Crystal record: YGaBr6 (C2)

YGaBr6 was modelled from InBr3 (C2/m) by replacing 50% of the In by Y in an ordered pattern, then replacing In by Ga.

Method
Structure relaxed by HSE06+D3 in the program VASP. Also run on that structure: the hybrid DD-PBE0 (our DFT code). Relaxed separately: r2SCAN+D3(BJ) (our DFT code).

Computing times, on virtual CPUs of a shared AMD EPYC server
Method | k-points | One run
HSE06+D3 (VASP) | 2×2×2 | not given
r2SCAN+D3(BJ) (our DFT code) | 4×4×4 | 72 s on 1 CPU
DD-PBE0 (our DFT code) | 2×2×2 | 36 s on 1 CPU
One run is the wall time to compute the 8-atom cell from scratch, at fixed geometry with those k-points, plus any analysis of its bands, orbitals and charges, which differs between methods. One run of DD-PBE0 (our DFT code) leaves out the run for its permittivity. Semilocal runs correct the energies, forces and stresses of HSE06+D3 (VASP) for a coarse k-mesh, and a single run's time leaves them out.

The formation energy's elemental references include the Br2 molecule. HSE06+D3 (VASP): In tests on layered crystals, this functional mostly had a layer's own lattice within 1%, but put the layers 2 to 3% too far apart. DD-PBE0 is a dielectric-dependent global hybrid on PBE, whose share of exact exchange is 1/ε∞. By the cell's electronic permittivity in r2SCAN, 1/ε∞ is 28.7%. The HSE06+D3 k-mesh is coarse, which can put its gap about 0.1 eV off.

Properties
Property | Method and value
Band gap (eV) | HSE06+D3 gives 3.63, r2SCAN+D3(BJ) gives 2.80, DD-PBE0 gives 4.62
Formation energy (eV/atom) | r2SCAN+D3(BJ) gives −1.701
Volume per atom (Å³) | HSE06+D3 gives 32.71, r2SCAN+D3(BJ) gives 31.23
Harmonic-mean electron mass (m_e) | r2SCAN+D3(BJ) gives 0.812
Harmonic-mean hole mass (m_e) | r2SCAN+D3(BJ) gives 1.44

In HSE06+D3 the gap is indirect; the valence edge is mainly Br p; the conduction edge is mainly Ga s and Br p. rVV10 in our DFT code disagrees on the harmonic-mean electron mass, giving 0.578 m_e.

Stability
At 0 K, HSE06+D3 finds no imaginary vibration at the zone centre.

Structure
data_YGaBr6
_symmetry_space_group_name_H-M 'C2'
_symmetry_Int_Tables_number 5
_cell_length_a 6.813
_cell_length_b 11.818
_cell_length_c 6.87
_cell_angle_alpha 90
_cell_angle_beta 108.9
_cell_angle_gamma 90
loop_
_atom_site_label
_atom_site_fract_x
_atom_site_fract_y
_atom_site_fract_z
Br1 0.2201 0.9865 0.2349
Br2 0.233 0.684 0.2328
Br3 0.2724 0.3299 0.2287
Y1 0 0.1657 0
Ga1 0 0.8335 0